Relaxed structures: Al3PSb2

Biaxial strain was applied to Al3PSb2 in the (001) plane. Positive strain is tensile. Indices refer to the conventional cell of the ordered crystal (Imm2). The atoms and the rest of the lattice relaxed, so that the only stress is the imposed one.

Al3PSb2 (Imm2), relaxed in PBEsol+D3 (SIESTA):
{"group": "Imm2", "cell": {"a": 4.189, "b": 12.557, "c": 5.911}, "sites": [["Al", "2a", 0, 0, 0.9657], ["Al", "4d", 0, 0.3471, 0.0175], ["P", "2b", 0, 0.5, 0.2542], ["Sb", "4d", 0, 0.1646, 0.2475]]}

Al3PSb2 (Imm2), +1.5% biaxial strain in the (001) plane, relaxed in r2SCAN (VASP):
{"group": "Imm2", "cell": {"a": 4.261, "b": 12.791, "c": 5.847}, "sites": [["Al", "2a", 0, 0, 0.034], ["Al", "4d", 0, 0.3473, 0.9823], ["P", "2b", 0, 0.5, 0.747], ["Sb", "4d", 0, 0.1649, 0.7522]]}

Al3PSb2 (Imm2), +1.5% biaxial strain in the (001) plane, relaxed in PBEsol (VASP):
{"group": "Imm2", "cell": {"a": 4.254, "b": 12.765, "c": 5.825}, "sites": [["Al", "2a", 0, 0, 0.0343], ["Al", "4d", 0, 0.3476, 0.9823], ["P", "2b", 0, 0.5, 0.7457], ["Sb", "4d", 0, 0.1651, 0.7526]]}

Al3PSb2 (Imm2), +1.5% biaxial strain in the (001) plane, relaxed in PBEsol+D3 (SIESTA):
{"group": "Imm2", "cell": {"a": 4.251, "b": 12.746, "c": 5.814}, "sites": [["Al", "2a", 0, 0, 0.0343], ["Al", "4d", 0, 0.3472, 0.9825], ["P", "2b", 0, 0.5, 0.7455], ["Sb", "4d", 0, 0.165, 0.7526]]}

Al3PSb2 (Imm2), +3% biaxial strain in the (001) plane, relaxed in r2SCAN (VASP):
{"group": "Imm2", "cell": {"a": 4.323, "b": 12.981, "c": 5.757}, "sites": [["Al", "2a", 0, 0, 0.0339], ["Al", "4d", 0, 0.3475, 0.9823], ["P", "2b", 0, 0.5, 0.7469], ["Sb", "4d", 0, 0.1652, 0.7523]]}

Al3PSb2 (Imm2), +3% biaxial strain in the (001) plane, relaxed in PBEsol (VASP):
{"group": "Imm2", "cell": {"a": 4.317, "b": 12.954, "c": 5.727}, "sites": [["Al", "2a", 0, 0, 0.0344], ["Al", "4d", 0, 0.3477, 0.9823], ["P", "2b", 0, 0.5, 0.7454], ["Sb", "4d", 0, 0.1654, 0.7528]]}

Al3PSb2 (Imm2), +3% biaxial strain in the (001) plane, relaxed in PBEsol+D3 (SIESTA):
{"group": "Imm2", "cell": {"a": 4.314, "b": 12.934, "c": 5.712}, "sites": [["Al", "2a", 0, 0, 0.9655], ["Al", "4d", 0, 0.3473, 0.0176], ["P", "2b", 0, 0.5, 0.2548], ["Sb", "4d", 0, 0.1652, 0.2473]]}

Al3PSb2 (Imm2), +4.5% biaxial strain in the (001) plane, relaxed in r2SCAN (VASP):
{"group": "Imm2", "cell": {"a": 4.386, "b": 13.17, "c": 5.665}, "sites": [["Al", "2a", 0, 0, 0.0339], ["Al", "4d", 0, 0.3477, 0.9823], ["P", "2b", 0, 0.5, 0.7467], ["Sb", "4d", 0, 0.1655, 0.7524]]}

Al3PSb2 (Imm2), +4.5% biaxial strain in the (001) plane, relaxed in PBEsol (VASP):
{"group": "Imm2", "cell": {"a": 4.38, "b": 13.142, "c": 5.625}, "sites": [["Al", "2a", 0, 0, 0.0346], ["Al", "4d", 0, 0.348, 0.9823], ["P", "2b", 0, 0.5, 0.7449], ["Sb", "4d", 0, 0.1657, 0.753]]}

Al3PSb2 (Imm2), +4.5% biaxial strain in the (001) plane, relaxed in PBEsol+D3 (SIESTA):
{"group": "Imm2", "cell": {"a": 4.377, "b": 13.122, "c": 5.604}, "sites": [["Al", "2a", 0, 0, 0.0349], ["Al", "4d", 0, 0.3475, 0.9823], ["P", "2b", 0, 0.5, 0.7447], ["Sb", "4d", 0, 0.1655, 0.7529]]}

Al3PSb2 (Imm2), +4.5% biaxial strain in the (001) plane, other dimensions held, relaxed in r2SCAN (VASP):
{"group": "Imm2", "cell": {"a": 4.386, "b": 13.17, "c": 5.934}, "sites": [["Al", "2a", 0, 0, 0.0324], ["Al", "4d", 0, 0.3475, 0.9829], ["P", "2b", 0, 0.5, 0.749], ["Sb", "4d", 0, 0.1651, 0.7513]]}

Al3PSb2 (Imm2), +4.5% biaxial strain in the (001) plane, other dimensions held, relaxed in PBEsol (VASP):
{"group": "Imm2", "cell": {"a": 4.38, "b": 13.142, "c": 5.919}, "sites": [["Al", "2a", 0, 0, 0.0329], ["Al", "4d", 0, 0.3476, 0.9829], ["P", "2b", 0, 0.5, 0.7479], ["Sb", "4d", 0, 0.1652, 0.7517]]}

Al3PSb2 (Imm2), +4.5% biaxial strain in the (001) plane, other dimensions held, relaxed in PBEsol+D3 (SIESTA):
{"group": "Imm2", "cell": {"a": 4.377, "b": 13.122, "c": 5.911}, "sites": [["Al", "2a", 0, 0, 0.0329], ["Al", "4d", 0, 0.347, 0.9831], ["P", "2b", 0, 0.5, 0.7477], ["Sb", "4d", 0, 0.1651, 0.7516]]}
